ZrNb3C2N2 (Pmmm)

The starting structure is that of NbN (Fm-3m), with 1/4 of the Nb replaced by Zr and 1/2 of the N replaced by C in one ordered arrangement.

We optimised the atoms and lattice with plane-wave r2SCAN in our DFT code, keeping the symmetry. For comparison we relaxed it with PBEsol (our DFT code) and the machine-learned potential PET-OMAD-S.

Computing times, on virtual CPUs of a shared AMD EPYC server
Method | k-points | One run
r2SCAN (our DFT code) | 11×8×6 | 47 s on 1 CPU
r2SCAN (VASP) | 11×8×6 | not given
PBEsol (our DFT code) | 11×8×6 | 32 s on 1 CPU
TM (VASP) | 11×8×6 | not given
r2SCAN (our DFT code, second run) | 11×8×6 | 28 s on 1 CPU
HSE06 (our DFT code) | 9×7×5 | 41 s on 4 CPUs
PET-OMAD-S | n/a | under 1 s on 1 CPU
One run is the wall time to compute the 8-atom cell from scratch, at fixed geometry with those k-points, plus any analysis of its bands, orbitals and charges, which differs between methods.

The formation energy's elemental references include diamond-cubic C. The density of states is a broadened average over interpolated bands, and can be 20% or more from the value at the Fermi level itself.

The crystal is orthorhombic (Pmmm). Its primitive cell in extended XYZ format, in Å:
8
Lattice="3.1681 0 0 0 4.5206 0 0 0 6.327" pbc="T T T"
C 0 0 0
C 0 0 3.163
N 1.584 2.26 1.559
N 1.584 2.26 4.768
Zr 0 2.26 3.163
Nb 1.584 0 4.759
Nb 0 2.26 0
Nb 1.584 0 1.568

Property | r2SCAN | PBEsol | PET-OMAD-S
Formation energy (eV/atom) | −1.094 | −1.073 | −1.086
Volume per atom (Å³) | 11.33 | 11.08 | 11.10
Bulk modulus (GPa) | n/a | 309 | 261
Density of states at E_F (states/eV per atom) | 0.38 | 0.38 | n/a
Shear modulus (GPa) | n/a | 189 | 142
Debye temperature from elasticity (K) | n/a | 725 | 630

It has no band gap in r2SCAN, and the states at the Fermi level are mainly Nb d. It has none in HSE06 either.

At 0 K, PBEsol finds an imaginary vibration in a supercell of 192 atoms, which may only come from too few k-points.